Crystal record: SrClI (F-43m)

The starting structure is that of SrCl2 (Fm-3m), with half of the Cl replaced by I in one ordered arrangement.

How was it computed?
The geometry is from PBEsol (VASP, 450 eV cutoff) under symmetry constraints. Single-point runs followed with G0W0@PBE (VASP). Values from the machine-learned potential MACE-MPA-0 follow a separate relaxation.

Computing times, on virtual CPUs of a shared server
Method | k-points | One run
PBEsol (VASP) | 7×7×7 | not given
r2SCAN (Quantum ESPRESSO) | 7×7×7 | 7.9 min on 1 CPU
HSE06@PBE (GPAW) | 4×4×4 | not given
G0W0@PBE (VASP) | 3×3×3 | not given
MACE-MPA-0 | n/a | under 1 s on 1 CPU
One run is the wall time to compute the 3-atom cell from scratch, at fixed geometry with those k-points, plus any analysis of its bands, orbitals and charges, which differs between methods.

A machine-learned potential finds that this structure, once disturbed, distorts and gains at least 83 meV per atom. The G0W0@PBE k-mesh misses a band edge, which was reached by a step of 0.61 eV along the PBEsol bands. Spin-orbit coupling is left out of the properties listed below, though the crystal holds I. The formation energy's elemental references include the I2 molecule.

What does the calculation predict?
Property | Method and value
Band gap (eV) | PBEsol gives 4.09, G0W0@PBE gives 6.32
Formation energy (eV/atom) | PBEsol gives −2.127, MACE-MPA-0 gives −2.142
Volume per atom (Å³) | PBEsol gives 34.79, MACE-MPA-0 gives 36.74
Mean static permittivity | PBEsol gives 10.8
Harmonic-mean electron mass (m_e) | PBEsol gives 0.621
Harmonic-mean hole mass (m_e) | PBEsol gives 0.85

In PBEsol the gap is direct; the valence edge is mainly Cl p and I p; the conduction edge is mainly Sr d and Sr s. Local-orbital PBE in the program CP2K disagrees on the harmonic-mean electron mass, giving 0.313 m_e.

What is known of its stability?
At 0 K, PBEsol finds it unstable against strain.

Where are the atoms?
Cubic, F-43m (No. 216), with a = 7.474 Å
Cl 4d (1/4, 1/4, 3/4)
Sr 4a (0, 0, 0)
I 4c (1/4, 1/4, 1/4)

Sr has 4 Cl at 3.24 and 4 I at 3.24 Å.